Orthorhombic Ca3MgCuSe5 from first principles

Ca3MgCuSe5 was derived from Mg4CuO5 (Immm) by replacing O by Se, then replacing 75% of the Mg by Ca in an ordered pattern.

How was it computed?
We optimised the atoms and lattice with plane-wave r2SCAN in VASP, keeping the symmetry. We then ran the hybrid HSE06 (VASP) on the result. For comparison we relaxed it with PBEsol (GPAW).

Computing times, on virtual CPUs of a shared Intel Xeon server
Method | k-points | One run
r2SCAN (VASP) | 8×8×8 | not given
PBEsol (GPAW) | 8×8×8 | 8.4 min on 8 CPUs
TASK (VASP) | 8×8×8 | not given
HSE06 (VASP) | 8×8×8 | not given
PBEsol+DMFT (w2dynamics) | 8×8×8 | not given
One run is the wall time to compute the 10-atom cell from scratch, at fixed geometry with those k-points, plus any analysis of its bands, orbitals and charges, which differs between methods. HSE06 (VASP) takes its exact exchange from every second k-point along each axis. DMFT's k-points and times are for primitive cells, which can have fewer atoms, and one run covers its bands and all the iterations of its loop.

A machine-learned potential finds that this structure, once disturbed, distorts and gains at least 28 meV per atom. HSE06 tends to make a metal's bands too wide and its moments too large, so a GGA is often nearer to measurement. The density of states is a broadened average over interpolated bands, and can be 20% or more from the value at the Fermi level itself.

Where are the atoms?
The crystal is orthorhombic (Imm2). Its primitive cell in POSCAR format:
Ca3MgCuSe5
1.0
-4.027 0 0
0 5.7617 0
2.0135 -2.8809 -10.0913
Se Mg Ca Cu
5 1 3 1
Direct
0.0014 0.5014 0.0029
0.4037 0.9037 0.8074
0.5841 0.0841 0.1683
0.209 0.709 0.4181
0.7979 0.2979 0.5958
0.8043 0.8043 0.6087
0.1964 0.1964 0.3927
0.6013 0.6013 0.2025
0.4005 0.4005 0.8011
0.0013 0.0013 0.0027

What does the calculation predict?
Property | r2SCAN | HSE06 | PBEsol
Formation energy (eV/atom) | −1.568 | n/a | −1.360
Volume per atom (Å³) | 23.41 | n/a | 22.69
Density of states within 0.4 eV of E_F (states/eV per atom) | 0.41 | 0.26 | 0.41

It has no band gap in r2SCAN, and the states at the Fermi level are mainly Se p and Cu d. It has none in HSE06 either. Dynamical mean-field theory (PBEsol+DMFT in w2dynamics; U = 9.4 eV and J = 0.98 eV on Cu d; a static U of 3 eV on Se p) describes the paramagnet at 600 K. Such results depend on U and J, and some true Mott insulators stay metals. The paramagnet is a Fermi liquid. It has a mass enhancement of 1.0 and no large unscreened d moment.

What is known of its stability?
At 0 K, the machine-learned potential PET-MAD-S 1.6 finds it unstable, with imaginary vibration at the zone centre (down to 79i cm⁻¹).